Computed properties of Y2IrIn (P4/mmm)

The starting structure is a calculated one from the Alexandria database (agm003192348).

Method
The geometry is from r2SCAN (500 eV cutoff) under symmetry constraints. Values from PBEsol follow a separate relaxation.

Computing times, on virtual CPUs of a shared AMD EPYC server
Method | k-points | One run
r2SCAN | 11×11×5 | 32 s on 1 CPU
PBEsol | 11×11×5 | 23 s on 1 CPU
r2SCAN+rVV10+SOC | 11×11×5 | 51 s on 1 CPU
HSE06 | 9×9×4 | 57 s on 2 CPUs
One run is the wall time to compute the 4-atom cell from scratch, at fixed geometry with those k-points, plus any analysis of its bands, orbitals and charges, which differs between methods.

The plasma energy is the unscreened one, from the bands' slopes on the Fermi surface, which was sampled on a fine grid of its own, and not on the k-mesh. It is not the plasmon's energy, which is shifted by transitions between bands. Among metals that have been measured, Drude fits to optical data mostly come within 10% of such values for simple and noble metals. They are up to about 40% lower for transition metals and their compounds, and lower still for strongly correlated ones. The mean over directions is a root mean square. Spin-orbit coupling can matter with Ir: in tests on metals with 5d elements, it lowered the plasma energy by 5% typically and 17% at most. The product ρλ of resistivity and mean free path follows from the Fermi surface alone, which was sampled on a fine grid of its own, and not on the k-mesh. It assumes one mean free path λ for all electrons, and gives neither ρ nor λ by itself. The smaller it is, the less resistivity a thin film's or wire's surfaces add. As a guide to real films it is rough: among metals that have been measured, fits to resistivity against thickness match it for some, and are larger for most, at times tenfold. The mean over directions is a harmonic one, and can be far from the value in any one direction: here the values in the basal plane and along c differ by a factor of up to 1.7. Spin-orbit coupling can matter with Ir: in tests on W and Pt, it raised ρλ by 10 to 25%.

Structure
The crystal is tetragonal, P4/mmm (No. 123), with a = 3.469 Å, c = 7.789 Å. Its sites are Y 2g (0, 0, 0.213); In 1d (1/2, 1/2, 1/2); Ir 1c (1/2, 1/2, 0).

Properties
Property | Method and value
Formation energy (eV/atom) | r2SCAN gives −0.771, PBEsol gives −0.669
Volume per atom (Å³) | r2SCAN gives 23.43, PBEsol gives 22.69
Drude plasma energy (mean over directions), in eV | r2SCAN gives 4.47, PBEsol gives 4.30
Resistivity times mean free path, ρλ (mean over directions), in 10⁻¹⁶ Ω m² | r2SCAN gives 16.3, PBEsol gives 15.8

It has no band gap in r2SCAN, and the states at the Fermi level are mainly Ir d and Y d. It has none in HSE06 either.

Stability
At 0 K, PBEsol finds an imaginary vibration in a supercell of 128 atoms, which may only come from too few k-points.